Crystal record: WMo3SeTe7 (Pm)

The starting structure is that of MoTe2 (P2_1/m), with 1/8 of the Te replaced by Se and 1/4 of the Mo replaced by W in one ordered arrangement.

PBE+D3(BJ): plane-wave DFT (GPAW), gave the structure

Computing times, on virtual CPUs of a shared server
Method | k-points | One run
PBE+D3(BJ) (GPAW) | 5×9×2 | 90 s on 8 CPUs
One run is the wall time to compute the 12-atom cell from scratch, at fixed geometry with those k-points, plus any analysis of its bands, orbitals and charges, which differs between methods.

The density of states is a broadened average over interpolated bands, and can be 20% or more from the value at the Fermi level itself.

The crystal is monoclinic (Pm). Its primitive cell in POSCAR format:
WMo3SeTe7
1.0
6.2393 0 0.1062
0 3.4412 0
-0.6975 0 13.2053
Se Mo Te W
1 3 7 1
Direct
0.0884 0 0.4002
0.3322 0.5 0.4983
0.71 0 0.4868
0.158 0 0.0127
0.5883 0.5 0.3386
0.4541 0 0.6464
0.5582 0 0.1104
0.3969 0.5 0.8948
0.0646 0.5 0.163
0.8921 0 0.8462
0.9583 0.5 0.6067
0.7989 0.5 0.9959

Method | Formation energy (eV/atom) | Volume per atom (Å³) | Density of states within 0.4 eV of E_F (states/eV per atom)
PBE+D3(BJ) | −0.243 | 23.65 | 0.34

It has no band gap in PBE+D3(BJ), and the states at the Fermi level are mainly Mo d and Te p.